Computed properties of SbB3N4 (Pm)

This crystal was derived from AlB3N4 (Pm; itself made from BN by substitution) by replacing Al by Sb.

Method
The geometry is from rev-vdW-DF2 (VASP, 520 eV cutoff) under symmetry constraints.

Computing times, on virtual CPUs of a shared server
Method | k-points | One run
rev-vdW-DF2 (VASP) | 8×14×7 | 3.8 min on 2 CPUs
One run is the wall time to compute the 8-atom cell from scratch, at fixed geometry with those k-points, plus any analysis of its bands, orbitals and charges, which differs between methods.

The cell's proportions changed by 25% as it relaxed. The density of states is a broadened average over interpolated bands, and can be 20% or more from the value at the Fermi level itself.

Structure
The crystal is monoclinic, Pm (No. 6), with a = 4.506 Å, b = 2.626 Å, c = 6.450 Å, β = 92.2°. Its sites are B 1a (0.055, 0, 0.024), 1b (0.934, 1/2, 0.411), 1b (0.566, 1/2, 0.088); N 1a (0.727, 0, 0.020), 1a (0.059, 0, 0.472), 1b (0.623, 1/2, 0.340), 1b (0.220, 1/2, 0.030); Sb 1a (0.481, 0, 0.610).

Properties
Property | rev-vdW-DF2
Formation energy (eV/atom) | −0.542
Volume per atom (Å³) | 9.53
Density of states at E_F (states/eV per atom) | 0.18

It has no band gap in rev-vdW-DF2, and the states at the Fermi level are mainly N p. The tight-binding model GFN1-xTB has no result, as it relaxes the crystal to another structure.